Relaxed structures: UOSe

Films of UOSe with (100) faces were cut to different thicknesses. Each has the bulk's composition, and bare surfaces. The in-plane lattice was held at the bulk's, and all atoms relaxed.

UOSe (P4/nmm), spin-polarized, relaxed in PBEsol:
{"group": "P4/nmm", "origin": 2, "cell": {"a": 3.812, "c": 6.955}, "sites": [["O", "2a", 0.25, 0.75, 0], ["Se", "2c", 0.25, 0.25, 0.3706], ["U", "2c", 0.25, 0.25, 0.8144]]}

The (100) surface of UOSe (P4/nmm), 3.8 Å film, spin-polarized, relaxed in PBEsol:
6
Lattice="3.8119 0 0 0 6.955 0 0 0 14.906" pbc="T T F"
Se 1.906 4.028 5.962
O 0 0.59 6.702
U 1.906 1.519 7.394
U 0 5.435 7.512
O 1.906 6.365 8.203
Se 0 2.927 8.944

The (100) surface of UOSe (P4/nmm), 5.7 Å film, spin-polarized, relaxed in PBEsol:
9
Lattice="3.8119 0 0 0 6.955 0 0 0 16.8119" pbc="T T F"
O 0 0.677 5.84
Se 1.906 4.294 6.454
U 1.906 1.18 6.597
Se 0 2.307 8.406
U 0 5.2 8.406
O 1.906 6.723 8.406
U 1.906 1.18 10.215
Se 1.906 4.294 10.358
O 0 0.677 10.972

The (100) surface of UOSe (P4/nmm), 7.6 Å film, spin-polarized, relaxed in PBEsol:
12
Lattice="3.8119 0 0 0 6.955 0 0 0 18.7179" pbc="T T F"
Se 1.906 4.082 6.055
O 0 0.344 6.351
U 1.906 1.316 6.877
U 0 5.357 7.773
O 1.906 6.577 8.089
Se 0 2.448 8.67
Se 1.906 4.506 10.048
O 0 0.378 10.629
U 1.906 1.597 10.945
U 0 5.639 11.841
O 1.906 6.61 12.367
Se 0 2.872 12.663
